Relaxed structures: LaAlO3

In LaAlO3, a fraction x of the La atoms was replaced by Bi. Every composition used one cell of 10 atoms with 2 of these sites, and the atoms and the lattice relaxed.

BiAlO3 (I4/mcm), unstable to distortion according to a learned potential, relaxed in PBE (VASP):
{"group": "I4/mcm", "cell": {"a": 5.353, "c": 7.69}, "sites": [["Al", "4c", 0, 0, 0], ["Bi", "4b", 0, 0.5, 0.25], ["O", "4a", 0, 0, 0.25], ["O", "8h", 0.204, 0.296, 0]]}
